Orthorhombic Au2GaBSe4 from first principles

Au2GaBSe4 was modelled from Ag2GaBSe4 (I-4) by rearranging the Ga and Ag atoms into a pattern of space group Ama2, then replacing Ag by Au.

The geometry is from PBEsol (GPAW, 550 eV cutoff) under symmetry constraints.

Computing times, on virtual CPUs of a shared Intel Xeon server
Method | k-points | One run
PBEsol (GPAW) | 5×5×4 | 3.6 min on 6 CPUs
r2SCAN (VASP) | 5×5×4 | not given
HSE06 (VASP) | 6×6×4 | not given
One run is the wall time to compute the 16-atom cell from scratch, at fixed geometry with those k-points, plus any analysis of its bands, orbitals and charges, which differs between methods. HSE06 (VASP) takes its exact exchange from every second k-point along each axis.

A machine-learned potential finds that this structure, once disturbed, distorts and gains at least 52 meV per atom.

data_Au2GaBSe4
_symmetry_space_group_name_H-M 'Ama2'
_symmetry_Int_Tables_number 40
_cell_length_a 8.056
_cell_length_b 8.042
_cell_length_c 10.732
_cell_angle_alpha 90
_cell_angle_beta 90
_cell_angle_gamma 90
loop_
_atom_site_label
_atom_site_fract_x
_atom_site_fract_y
_atom_site_fract_z
B1 0.25 0.2736 0.2453
Ga1 0 0 0.5094
Au1 0 0 0.9931
Se1 0.0371 0.2492 0.1379
Se2 0.25 0.4721 0.3549
Se3 0.25 0.0468 0.367
Au2 0.75 0.2345 0.2545

Ga has 4 Se at 2.46 to 2.56 Å; B has 4 Se at 1.98 to 2.24 Å; Au has 4 Se at 2.51 to 2.63 Å.

Property | PBEsol
Formation energy (eV/atom) | −0.069
Volume per atom (Å³) | 21.73

It has no band gap in PBEsol. The machine-learned potential PET-MAD-S 1.6 has no result, as it relaxes the crystal to another structure.